Computed properties of MoPt2Se6 (C2/m)

MoPt2Se6 was modelled from ZrPt2Se6 (C2/m; itself made from PtSe2 by substitution) by replacing Zr by Mo.

How was it computed?
VASP relaxed the cell in r2SCAN+rVV10, with PBE PAW potentials (Se, Mo_sv, Pt), a 450 eV cutoff, Gaussian smearing of 0.1 eV. That geometry also served for the hybrid HSE06 (VASP) and PBEsol+SOC (VASP). A copy was also relaxed with rev-vdW-DF2 (VASP).

Computing times, on virtual CPUs of a shared Intel Xeon server
Method | k-points | One run
r2SCAN+rVV10 (VASP) | 8×8×4 | 5.5 min on 16 CPUs
rev-vdW-DF2 (VASP) | 8×8×4 | 3.9 min on 12 CPUs
PBEsol+SOC (VASP) | 8×8×4 | 4.7 min on 8 CPUs
mTASK (VASP) | 8×8×4 | 8.5 min on 6 CPUs
HSE06 (VASP) | 8×8×4 | 4 h on 16 CPUs
One run is the wall time to compute the 9-atom cell from scratch, at fixed geometry with those k-points, plus any analysis of its bands, orbitals and charges, which differs between methods. HSE06 (VASP) takes its exact exchange from every second k-point along each axis.

A machine-learned potential finds that this structure, once disturbed, distorts and gains at least 54 meV per atom. r2SCAN+rVV10 tends to overstate a metal's moments. HSE06 tends to make a metal's bands too wide and its moments too large, so a GGA is often nearer to measurement. The density of states is a broadened average over interpolated bands, and can be 20% or more from the value at the Fermi level itself. The spins were started parallel, and another order may lie lower.

Where are the atoms?
The crystal is monoclinic (C2/m). Its primitive cell in extended XYZ format, in Å:
9
Lattice="-1.847 -6.3426 0.2285 1.847 -6.3426 0.2285 0 1.6288 8.2293" pbc="T T T"
Se 0 -9.294 8.415
Se 0 -4.845 6.029
Se 0 -1.468 5.356
Se 0 -9.588 3.33
Se 0 -6.212 2.657
Se 0 -1.763 0.272
Mo 0 0.814 4.115
Pt 0 -7.118 7.163
Pt 0 -3.939 1.523

What does the calculation predict?
Property | r2SCAN+rVV10 | HSE06 | rev-vdW-DF2 | PBEsol+SOC
Formation energy (eV/atom) | −0.396 | n/a | −0.287 | n/a
Spin moment per atom (μB) | 0.24 | 0.24 | 0.17 | 0.20
Volume per atom (Å³) | 21.58 | n/a | 21.13 | n/a
Density of states at E_F (states/eV per atom) | 0.31 | 0.12 | 0.47 | 0.46

It has no band gap in r2SCAN+rVV10, and the states at the Fermi level are mainly Mo d and Se p. It has none in HSE06 either.